Relaxed structures: In2SeS

In In2SeS, a fraction x of the Se atoms was replaced by Te. Every composition used one cell of 8 atoms with 2 of these sites, and the atoms and the lattice relaxed.

In2SeS (P3m1), relaxed in PBE+D3(BJ):
{"group": "P3m1", "cell": {"a": 3.96, "c": 16.346}, "sites": [["In", "1b", "1/3", "2/3", 0.4175], ["In", "1b", "1/3", "2/3", 0.5884], ["In", "1c", "2/3", "1/3", 0.088], ["In", "1c", "2/3", "1/3", 0.9171], ["S", "1a", 0, 0, 0.1579], ["S", "1c", "2/3", "1/3", 0.6583], ["Se", "1a", 0, 0, 0.8362], ["Se", "1c", "2/3", "1/3", 0.3367]]}

In2TeS (P3m1), relaxed in PBE+D3(BJ):
{"group": "P3m1", "cell": {"a": 4.114, "c": 16.681}, "sites": [["In", "1b", "1/3", "2/3", 0.4235], ["In", "1b", "1/3", "2/3", 0.5908], ["In", "1c", "2/3", "1/3", 0.0898], ["In", "1c", "2/3", "1/3", 0.9224], ["S", "1a", 0, 0, 0.153], ["S", "1c", "2/3", "1/3", 0.6542], ["Te", "1a", 0, 0, 0.8325], ["Te", "1c", "2/3", "1/3", 0.3339]]}
